CaAl2S4 (I422)

CaAl2S4 was derived from CaIn2S4 (I422; itself made from CaIn2Te4 by substitution) by replacing In by Al.

We optimised the atoms and lattice with plane-wave r2SCAN in VASP, keeping the symmetry. We then ran G0W0@HSE06 (VASP) on the result. For comparison we relaxed it with PBEsol (VASP).

Computing times, on virtual CPUs of a shared AMD EPYC server
Method | k-points | One run
r2SCAN (VASP) | 7×7×7 | not given
r2SCAN (GPAW) | 7×7×7 | 4.3 min on 2 CPUs
PBEsol (VASP) | 7×7×7 | not given
MS2 (VASP) | 7×7×7 | not given
HSE06 (VASP) | 4×4×4 | not given
G0W0@HSE06 (VASP) | 3×3×3 | not given
evGW0@r2SCAN (VASP) | 3×3×3 | not given
RPA@r2SCAN (VASP) | n/a | not given
G0W0+BSE (VASP) | 6×6×6 | not given
One run is the wall time to compute the 7-atom cell from scratch, at fixed geometry with those k-points, plus any analysis of its bands, orbitals and charges, which differs between methods. The time of a method with +BSE in its name includes its semilocal bands and screening, but not the run whose gap it borrows. The RPA's time for a cell covers about twenty starts of its program, on the primitive cell and several k-meshes, which count as one run.

The G0W0@HSE06 gap is rough, as its basis and k-mesh aren't fully converged. The formation energy's elemental references include the S8 molecule.

Method | Band gap (eV) | Formation energy (eV/atom) | Volume per atom (Å³) | Harmonic-mean electron mass (m_e)
r2SCAN | 4.03 | −1.612 | 22.00 | n/a
G0W0@HSE06 | 5.72 | n/a | n/a | n/a
PBEsol | 3.30 | −1.404 | 21.18 | 0.478

In r2SCAN the gap is indirect; the valence edge is mainly S p. The self-consistent evGW0@r2SCAN in the program VASP gives a band gap of 5.77 eV. Excitons were added by the Bethe-Salpeter equation (G0W0+BSE, in VASP), on r2SCAN bands moved rigidly to the gap of G0W0@HSE06. The equation's k-mesh and limited bands can put its refractive index 5% off, or 10% near the absorption edge. Too narrow a borrowed gap puts the excitons too low by as much, and an index too high. In G0W0+BSE, the mean refractive index at 589 nm is 2.19.

At 0 K, the machine-learned potential MACE-MPA-0 finds no imaginary vibration in a supercell of 56 atoms. The RPA's numerical error is about 5 meV per atom in a crystal with a clear gap and 15 in one without, or at times three times that, so it doesn't resolve smaller differences. In RPA@r2SCAN (VASP), at the r2SCAN geometry, this crystal's formation energy from the elements is −1.737 eV/atom.

The crystal is tetragonal (I422). Its primitive cell in JSON:
{"lattice_angstrom": [[-3.6195, 3.6195, 2.9392], [3.6195, -3.6195, 2.9392], [3.6195, 3.6195, -2.9392]], "species": ["S", "S", "S", "S", "Ca", "Al", "Al"], "fractional": [[0.5831, 0.0831, 0.1661], [0.4169, 0.5831, 0.5], [0.0831, 0.9169, 0.5], [0.9169, 0.4169, 0.8339], [0.5, 0.5, 0.0], [0.0, 0.5, 0.5], [0.5, 0.0, 0.5]]}